Relaxed structures: Al2CO

In Al2CO, one C atom in 8 was replaced by N or P. All runs used one cell of 32 atoms, in which the atoms and the lattice relaxed.

N substituting for C in Al2CO (P-6m2), 1 in 8, relaxed in r2SCAN (VASP):
{"group": "P-6m2", "cell": {"a": 6.859, "c": 8.187}, "sites": [["Al", "1a", 0, 0, 0], ["Al", "1b", 0, 0, 0.5], ["Al", "2i", "2/3", "1/3", 0.2559], ["Al", "3j", 0.5004, 0.0008, 0], ["Al", "3k", 0.5006, 0.0011, 0.5], ["Al", "6n", 0.1671, 0.3342, 0.2494], ["C", "1f", "2/3", "1/3", 0.5], ["C", "3j", 0.1667, 0.3333, 0], ["C", "3k", 0.168, 0.3361, 0.5], ["N", "1e", "2/3", "1/3", 0], ["O", "2g", 0, 0, 0.251], ["O", "6n", 0.5086, 0.0172, 0.243]]}

N substituting for C in Al2CO (P-6m2), 1 in 8, relaxed in PBEsol (VASP):
{"group": "P-6m2", "cell": {"a": 6.877, "c": 8.224}, "sites": [["Al", "1a", 0, 0, 0], ["Al", "1b", 0, 0, 0.5], ["Al", "2i", "2/3", "1/3", 0.2559], ["Al", "3j", 0.5004, 0.0008, 0], ["Al", "3k", 0.5005, 0.001, 0.5], ["Al", "6n", 0.1667, 0.3335, 0.2495], ["C", "1f", "2/3", "1/3", 0.5], ["C", "3j", 0.1666, 0.3332, 0], ["C", "3k", 0.168, 0.336, 0.5], ["N", "1e", "2/3", "1/3", 0], ["O", "2g", 0, 0, 0.2511], ["O", "6n", 0.5078, 0.0156, 0.2431]]}

P substituting for C in Al2CO (P-6m2), 1 in 8, spin-polarized, relaxed in r2SCAN (VASP):
32
Lattice="7.1245 0.0314 0.0235 -3.535 6.2047 0.0154 0.0279 0.0374 8.2395" pbc="T T T"
Al 3.51 0.087 1.748
Al 5.119 2.826 1.668
Al 0.024 0.592 1.802
O 5.046 1.027 1.829
Al 1.781 3.012 1.759
O 3.505 3.715 1.811
O 0.422 4.482 1.812
O 1.984 1.129 1.896
Al 0.253 4.301 3.674
Al 3.429 4.279 3.653
C 3.597 6.243 3.745
Al 1.788 1.072 3.94
P -1.685 3.061 3.948
Al 5.315 0.778 3.963
C 1.826 3.165 3.98
C -0.038 6.218 4.021
O 1.374 1.203 5.908
O 5.426 0.592 5.955
Al 1.523 3.056 5.956
Al 0.207 6.039 5.991
Al 3.605 6.256 6.003
O 0.02 4.189 6.077
O 3.894 4.52 6.133
Al -1.716 3.573 6.182
C 3.5 0.067 7.916
Al 5.341 1.017 7.91
Al 1.777 1.096 7.877
C 1.83 3.151 7.928
C -1.711 3.095 8.017
Al 0.099 4.197 8.148
Al 3.554 4.266 8.093
C 0.013 0.083 8.158
